Relaxed structures: BN

In BN at 3 GPa, every N atom was replaced by P, As or Sb. Each began in the structure of BN, and the atoms and the lattice relaxed at 3 GPa within its symmetry.

BP (P63/mmc), at 3 GPa, relaxed in rev-vdW-DF2 (VASP):
{"group": "P6_3/mmc", "cell": {"a": 3.193, "c": 6.649}, "sites": [["B", "2b", 0, 0, 0.25], ["P", "2d", "1/3", "2/3", 0.75]]}

BAs (P63/mmc), at 3 GPa, relaxed in rev-vdW-DF2 (VASP):
{"group": "P6_3/mmc", "cell": {"a": 3.368, "c": 6.812}, "sites": [["As", "2d", "1/3", "2/3", 0.75], ["B", "2b", 0, 0, 0.25]]}

BSb (P63/mmc), at 3 GPa, relaxed in rev-vdW-DF2 (VASP):
{"group": "P6_3/mmc", "cell": {"a": 3.711, "c": 6.936}, "sites": [["B", "2b", 0, 0, 0.25], ["Sb", "2d", "1/3", "2/3", 0.75]]}
